Relaxed structures: Ag2CdSnSe4

Biaxial strain was applied to Ag2CdSnSe4 in the (110) plane. Positive strain is tensile. Indices refer to the conventional cell of the ordered crystal (I-42m). On the tetragonal axes of the simpler crystal in which Cd and Sn aren't told apart, (110) is of the type {100}. The atoms and the rest of the lattice relaxed, so that the only stress is the imposed one.

Ag2CdSnSe4 (I-42m), relaxed in GAM (VASP):
{"group": "I-42m", "cell": {"a": 6.195, "c": 12.898}, "sites": [["Ag", "4d", 0, 0.5, 0.25], ["Cd", "2a", 0, 0, 0], ["Se", "8i", 0.2383, 0.2383, 0.6206], ["Sn", "2b", 0, 0, 0.5]]}

Ag2CdSnSe4 (I-42m), relaxed in B1WC (VASP):
{"group": "I-42m", "cell": {"a": 5.953, "c": 12.217}, "sites": [["Ag", "4d", 0, 0.5, 0.25], ["Cd", "2a", 0, 0, 0], ["Se", "8i", 0.2422, 0.2422, 0.6246], ["Sn", "2b", 0, 0, 0.5]]}

Ag2CdSnSe4 (I-42m), relaxed in optB88-vdW (CP2K):
{"group": "I-42m", "cell": {"a": 6.101, "c": 12.626}, "sites": [["Ag", "4d", 0, 0.5, 0.25], ["Cd", "2a", 0, 0, 0], ["Se", "8i", 0.2426, 0.2426, 0.6246], ["Sn", "2b", 0, 0, 0.5]]}

Ag2CdSnSe4 (I-42m), +1.5% biaxial strain in the (110) plane, relaxed in r2SCAN (our DFT code):
{"group": "Fmm2", "cell": {"a": 8.367, "b": 8.625, "c": 12.611}, "sites": [["Ag", "8b", 0.25, 0.25, 0.2476], ["Cd", "4a", 0, 0, 0.9984], ["Se", "8c", 0, 0.2404, 0.3786], ["Se", "8d", 0.2425, 0, 0.6247], ["Sn", "4a", 0, 0, 0.4998]]}

Ag2CdSnSe4 (I-42m), +1.5% biaxial strain in the (110) plane, relaxed in PBEsol (our DFT code):
{"group": "Fmm2", "cell": {"a": 8.32, "b": 8.584, "c": 12.349}, "sites": [["Ag", "8b", 0.25, 0.25, 0.2526], ["Cd", "4a", 0, 0, 0.0015], ["Se", "8c", 0, 0.2429, 0.6244], ["Se", "8d", 0.2446, 0, 0.3721], ["Sn", "4a", 0, 0, 0.5003]]}

Ag2CdSnSe4 (I-42m), +1.5% biaxial strain in the (110) plane, relaxed in HSE06 (VASP):
{"group": "Fmm2", "cell": {"a": 8.392, "b": 8.635, "c": 12.673}, "sites": [["Ag", "8b", 0.25, 0.25, 0.2522], ["Cd", "4a", 0, 0, 0.0012], ["Se", "8c", 0, 0.2393, 0.6201], ["Se", "8d", 0.2411, 0, 0.377], ["Sn", "4a", 0, 0, 0.5003]]}

Ag2CdSnSe4 (I-42m), +3% biaxial strain in the (110) plane, relaxed in r2SCAN (our DFT code):
{"group": "Fmm2", "cell": {"a": 8.251, "b": 8.752, "c": 12.797}, "sites": [["Ag", "8b", 0.25, 0.25, 0.2545], ["Cd", "4a", 0, 0, 0.0029], ["Se", "8c", 0, 0.2391, 0.6194], ["Se", "8d", 0.2433, 0, 0.3745], ["Sn", "4a", 0, 0, 0.5003]]}

Ag2CdSnSe4 (I-42m), +3% biaxial strain in the (110) plane, relaxed in PBEsol (our DFT code):
{"group": "Fmm2", "cell": {"a": 8.194, "b": 8.711, "c": 12.531}, "sites": [["Ag", "8b", 0.25, 0.25, 0.2452], ["Cd", "4a", 0, 0, 0.9971], ["Se", "8c", 0, 0.2418, 0.3776], ["Se", "8d", 0.2453, 0, 0.629], ["Sn", "4a", 0, 0, 0.4995]]}

Ag2CdSnSe4 (I-42m), +3% biaxial strain in the (110) plane, relaxed in HSE06 (VASP):
{"group": "Fmm2", "cell": {"a": 8.288, "b": 8.763, "c": 12.86}, "sites": [["Ag", "8b", 0.25, 0.25, 0.2459], ["Cd", "4a", 0, 0, 0.9979], ["Se", "8c", 0, 0.2381, 0.3819], ["Se", "8d", 0.2416, 0, 0.6236], ["Sn", "4a", 0, 0, 0.4994]]}

Ag2CdSnSe4 (I-42m), +4.5% biaxial strain in the (110) plane, relaxed in r2SCAN (our DFT code):
{"group": "Fmm2", "cell": {"a": 8.146, "b": 8.88, "c": 12.984}, "sites": [["Ag", "8b", 0.25, 0.25, 0.2438], ["Cd", "4a", 0, 0, 0.9961], ["Se", "8c", 0, 0.2379, 0.3824], ["Se", "8d", 0.2441, 0, 0.626], ["Sn", "4a", 0, 0, 0.4995]]}

Ag2CdSnSe4 (I-42m), +4.5% biaxial strain in the (110) plane, relaxed in PBEsol (our DFT code):
{"group": "Fmm2", "cell": {"a": 8.078, "b": 8.838, "c": 12.714}, "sites": [["Ag", "8b", 0.25, 0.25, 0.2433], ["Cd", "4a", 0, 0, 0.9961], ["Se", "8c", 0, 0.2407, 0.3793], ["Se", "8d", 0.2459, 0, 0.6298], ["Sn", "4a", 0, 0, 0.4992]]}

Ag2CdSnSe4 (I-42m), +4.5% biaxial strain in the (110) plane, relaxed in GAM (VASP):
{"group": "Fmm2", "cell": {"a": 8.476, "b": 9.156, "c": 13.48}, "sites": [["Ag", "8b", 0.25, 0.25, 0.2457], ["Cd", "4a", 0, 0, 0.9988], ["Se", "8c", 0, 0.2346, 0.3845], ["Se", "8d", 0.2394, 0, 0.6212], ["Sn", "4a", 0, 0, 0.4985]]}

Ag2CdSnSe4 (I-42m), +4.5% biaxial strain in the (110) plane, relaxed in HSE06 (VASP):
{"group": "Fmm2", "cell": {"a": 8.197, "b": 8.89, "c": 13.047}, "sites": [["Ag", "8b", 0.25, 0.25, 0.2444], ["Cd", "4a", 0, 0, 0.9973], ["Se", "8c", 0, 0.2367, 0.3836], ["Se", "8d", 0.242, 0, 0.6238], ["Sn", "4a", 0, 0, 0.499]]}

Ag2CdSnSe4 (I-42m), +4.5% biaxial strain in the (110) plane, relaxed in B1WC (VASP):
{"group": "Fmm2", "cell": {"a": 8.051, "b": 8.797, "c": 12.765}, "sites": [["Ag", "8b", 0.25, 0.25, 0.2435], ["Cd", "4a", 0, 0, 0.9959], ["Se", "8c", 0, 0.2389, 0.3813], ["Se", "8d", 0.2446, 0, 0.6276], ["Sn", "4a", 0, 0, 0.4994]]}

Ag2CdSnSe4 (I-42m), +4.5% biaxial strain in the (110) plane, relaxed in optB88-vdW (CP2K):
{"group": "Fmm2", "cell": {"a": 8.26, "b": 9.016, "c": 13.195}, "sites": [["Ag", "8b", 0.25, 0.25, 0.2439], ["Cd", "4a", 0, 0, 0.9958], ["Se", "8c", 0, 0.2391, 0.3812], ["Se", "8d", 0.2452, 0, 0.6272], ["Sn", "4a", 0, 0, 0.4999]]}

Ag2CdSnSe4 (I-42m), +4.5% biaxial strain in the (110) plane, other dimensions held, relaxed in r2SCAN (our DFT code):
{"group": "Fmm2", "cell": {"a": 8.497, "b": 8.88, "c": 12.984}, "sites": [["Ag", "8b", 0.25, 0.25, 0.247], ["Cd", "4a", 0, 0, 0.999], ["Se", "8c", 0, 0.2384, 0.3809], ["Se", "8d", 0.2409, 0, 0.623], ["Sn", "4a", 0, 0, 0.4992]]}

Ag2CdSnSe4 (I-42m), +4.5% biaxial strain in the (110) plane, other dimensions held, relaxed in PBEsol (our DFT code):
{"group": "Fmm2", "cell": {"a": 8.457, "b": 8.838, "c": 12.714}, "sites": [["Ag", "8b", 0.25, 0.25, 0.247], ["Cd", "4a", 0, 0, 0.9991], ["Se", "8c", 0, 0.241, 0.3772], ["Se", "8d", 0.2429, 0, 0.6267], ["Sn", "4a", 0, 0, 0.4991]]}

Ag2CdSnSe4 (I-42m), +4.5% biaxial strain in the (110) plane, other dimensions held, relaxed in HSE06 (VASP):
{"group": "Fmm2", "cell": {"a": 8.507, "b": 8.89, "c": 13.047}, "sites": [["Ag", "8b", 0.25, 0.25, 0.2472], ["Cd", "4a", 0, 0, 0.9994], ["Se", "8c", 0, 0.2371, 0.3825], ["Se", "8d", 0.2396, 0, 0.6211], ["Sn", "4a", 0, 0, 0.4989]]}
